Relaxed structures: RbO3Br

In RbO3Br, a fraction x of the Rb atoms was replaced by Cs. Every composition used one cell of 10 atoms with 2 of these sites, and the atoms and the lattice relaxed.

RbO3Br (R3m), relaxed in PBEsol (Quantum ESPRESSO):
{"group": "R3m", "cell": {"a": 6.147, "c": 8.138}, "sites": [["Br", "3a", 0, 0, 0.4737], ["O", "9b", 0.0442, 0.5221, 0.0548], ["Rb", "3a", 0, 0, 0.9979]]}

RbO3Br (R3m), relaxed in WC (SIESTA):
{"group": "R3m", "cell": {"a": 6.045, "c": 8.015}, "sites": [["Br", "3a", 0, 0, 0.4744], ["O", "9b", 0.0365, 0.5182, 0.053], ["Rb", "3a", 0, 0, 0.0026]]}

CsRbO6Br2 (R3m), relaxed in PBEsol (Quantum ESPRESSO):
{"group": "R3m", "cell": {"a": 6.298, "c": 16.414}, "sites": [["Br", "3a", 0, 0, 0.2348], ["Br", "3a", 0, 0, 0.7376], ["Cs", "3a", 0, 0, 0.0021], ["O", "9b", 0.1921, 0.3842, 0.3621], ["O", "9b", 0.1921, 0.3843, 0.8594], ["Rb", "3a", 0, 0, 0.4972]]}

CsRbO6Br2 (R3m), relaxed in WC (SIESTA):
{"group": "R3m", "cell": {"a": 6.188, "c": 16.142}, "sites": [["Br", "3a", 0, 0, 0.2353], ["Br", "3a", 0, 0, 0.7379], ["Cs", "3a", 0, 0, 0.004], ["O", "9b", 0.1881, 0.3763, 0.3611], ["O", "9b", 0.1882, 0.3764, 0.8586], ["Rb", "3a", 0, 0, 0.4997]]}

CsO3Br (R3m), relaxed in WC (SIESTA):
{"group": "R3m", "cell": {"a": 6.31, "c": 8.081}, "sites": [["Br", "3a", 0, 0, 0.472], ["Cs", "3a", 0, 0, 0.0073], ["O", "9b", 0.0484, 0.5242, 0.0522]]}
